Crystal record: RbAlPBr (Cc)

This crystal was modelled from RbFePBr (Cc; itself made from KFeSe2 by substitution) by replacing Fe by Al.

How was it computed?
PBEsol: plane-wave DFT (VASP), gave the structure

Computing times, on virtual CPUs of a shared server
Method | k-points | One run
PBEsol (VASP) | 7×7×8 | 2.8 min on 4 CPUs
One run is the wall time to compute the 8-atom cell from scratch, at fixed geometry with those k-points, plus any analysis of its bands, orbitals and charges, which differs between methods.

The formation energy's elemental references include the Br2 molecule and orthorhombic P.

Where are the atoms?
data_RbAlPBr
_symmetry_space_group_name_H-M 'Cc'
_symmetry_Int_Tables_number 9
_cell_length_a 7.604
_cell_length_b 12.047
_cell_length_c 5.896
_cell_angle_alpha 90
_cell_angle_beta 112.57
_cell_angle_gamma 90
loop_
_atom_site_label
_atom_site_fract_x
_atom_site_fract_y
_atom_site_fract_z
P1 0.3156 0.6159 0.3978
Al1 0.4559 0.4969 0.2224
Br1 0.2108 0.1003 0.1109
Rb1 0.0177 0.3562 0.2689

What does the calculation predict?
Property | PBEsol
Band gap (eV) | 1.97
Formation energy (eV/atom) | −0.801
Volume per atom (Å³) | 31.17
Harmonic-mean electron mass (m_e) | 0.287

In PBEsol the gap is direct; the valence edge is mainly P p. Local-orbital revPBE in the program SIESTA disagrees on the volume per atom, giving 35.78 Å³. The machine-learned potential MACE-MPA-0 has no result, as it relaxes the parent to another structure.